Relaxed structures: PtSi

Superlattices of PtSi and PdSi were built with (100) interfaces. Each has n planes of Pt and then n of Pd, and n was varied. Each stands free: its atoms and lattice relaxed, so the two kinds of layer share one in-plane lattice. The two pure crystals are given unstrained, in the same structure.

PdPtSi2 (P21/m), 1 + 1 superlattice, relaxed in PBEsol (VASP):
{"group": "P2_1/m", "cell": {"a": 5.572, "b": 3.534, "c": 5.986, "beta": 90.12}, "sites": [["Pd", "2e", 0.4977, 0.25, 0.3112], ["Pt", "2e", 0.0024, 0.75, 0.8063], ["Si", "2e", 0.1772, 0.75, 0.4195], ["Si", "2e", 0.3205, 0.25, 0.9207]]}

PdPtSi2 (P21/m), 3 + 3 superlattice, relaxed in PBEsol (VASP):
{"group": "P2_1/m", "cell": {"a": 5.963, "b": 3.55, "c": 16.7, "beta": 90.04}, "sites": [["Pd", "2e", 0.1895, 0.25, 0.9984], ["Pd", "2e", 0.3101, 0.25, 0.1643], ["Pd", "2e", 0.3117, 0.25, 0.8334], ["Pt", "2e", 0.1917, 0.25, 0.6677], ["Pt", "2e", 0.1937, 0.25, 0.332], ["Pt", "2e", 0.3075, 0.25, 0.5004], ["Si", "2e", 0.0804, 0.75, 0.2247], ["Si", "2e", 0.081, 0.75, 0.5601], ["Si", "2e", 0.0811, 0.75, 0.8938], ["Si", "2e", 0.4182, 0.75, 0.7275], ["Si", "2e", 0.4192, 0.75, 0.0583], ["Si", "2e", 0.4192, 0.75, 0.3916]]}
